Hg3Mg3SeTe5 (P3m1)

Hg3Mg3SeTe5 was modelled from Hg3Zn3STe5 (P3m1; itself made from ZnTe by substitution) by replacing S by Se, then replacing Zn by Mg.

Method
We optimised the atoms and lattice with plane-wave r2SCAN in VASP, keeping the symmetry. We then ran the hybrid HSE06 (VASP) on the result.

Computing times, on virtual CPUs of a shared server
Method | k-points | One run
r2SCAN (VASP) | 7×7×1 | not given
r2SCAN (GPAW) | 7×7×1 | 2.2 min on 8 CPUs
HSE06 (VASP) | 4×4×1 | not given
One run is the wall time to compute the 12-atom cell from scratch, at fixed geometry with those k-points, plus any analysis of its bands, orbitals and charges, which differs between methods.

Spin-orbit coupling is left out of the properties listed below, though the crystal holds Hg and Te.

Structure
{"space_group": "P3m1 (No. 156)", "abc_angstrom": [4.559, 4.559, 22.283], "angles": [90, 90, 120], "sites": [["Se", "1a", 0, 0, 0.7027], ["Mg", "1b", 0.3333, 0.6667, 0.9965], ["Mg", "1b", 0.3333, 0.6667, 0.6773], ["Mg", "1b", 0.3333, 0.6667, 0.3369], ["Te", "1b", 0.3333, 0.6667, 0.87], ["Te", "1b", 0.3333, 0.6667, 0.5507], ["Te", "1a", 0, 0, 0.3767], ["Te", "1b", 0.3333, 0.6667, 0.2104], ["Te", "1a", 0, 0, 0.0363], ["Hg", "1a", 0, 0, 0.8237], ["Hg", "1a", 0, 0, 0.5047], ["Hg", "1a", 0, 0, 0.1642]]}

Stability
At 0 K, the machine-learned potential PET-OMat-S finds no imaginary vibration in a supercell of 48 atoms.

Properties
Property | Method and value
Band gap (eV) | r2SCAN gives 0.62, HSE06 gives 0.96
Formation energy (eV/atom) | r2SCAN gives −0.649
Volume per atom (Å³) | r2SCAN gives 33.42
Harmonic-mean electron mass (m_e) | r2SCAN gives 0.074

In r2SCAN the gap is direct; the valence edge is mainly Te p; the conduction edge is mainly Hg s and Te s. In GPAW, r2SCAN gives a band gap of 0.72 eV. PBEsol in the program VASP disagrees on the band gap, giving 0.25 eV. Local-orbital LDA in the program CP2K disagrees on the band gap, giving 0.32 eV. mBJ in the program VASP has no result, as it failed a test of convergence.